Relaxed structures: CsRbI8

In CsRbI8, every I atom was replaced by Cl or Br. Each began in the structure of CsRbI8, and the atoms and the lattice relaxed within its symmetry.

CsRbBr8 (Pc), held on the lattice of CsRbI8, relaxed in PBE (GPAW):
{"group": "Pc", "cell": {"a": 10.73, "b": 9.131, "c": 11.514, "beta": 112.85}, "sites": [["Br", "2a", 0.0737, 0.0521, 0.428], ["Br", "2a", 0.1482, 0.4856, 0.0826], ["Br", "2a", 0.3566, 0.3951, 0.0363], ["Br", "2a", 0.4439, 0.3213, 0.4816], ["Br", "2a", 0.5235, 0.0802, 0.4461], ["Br", "2a", 0.6533, 0.2264, 0.9285], ["Br", "2a", 0.8643, 0.0913, 0.9281], ["Br", "2a", 0.9484, 0.4165, 0.6276], ["Cs", "2a", 0.7618, 0.2983, 0.2843], ["Rb", "2a", 0.2263, 0.1647, 0.7569]]}
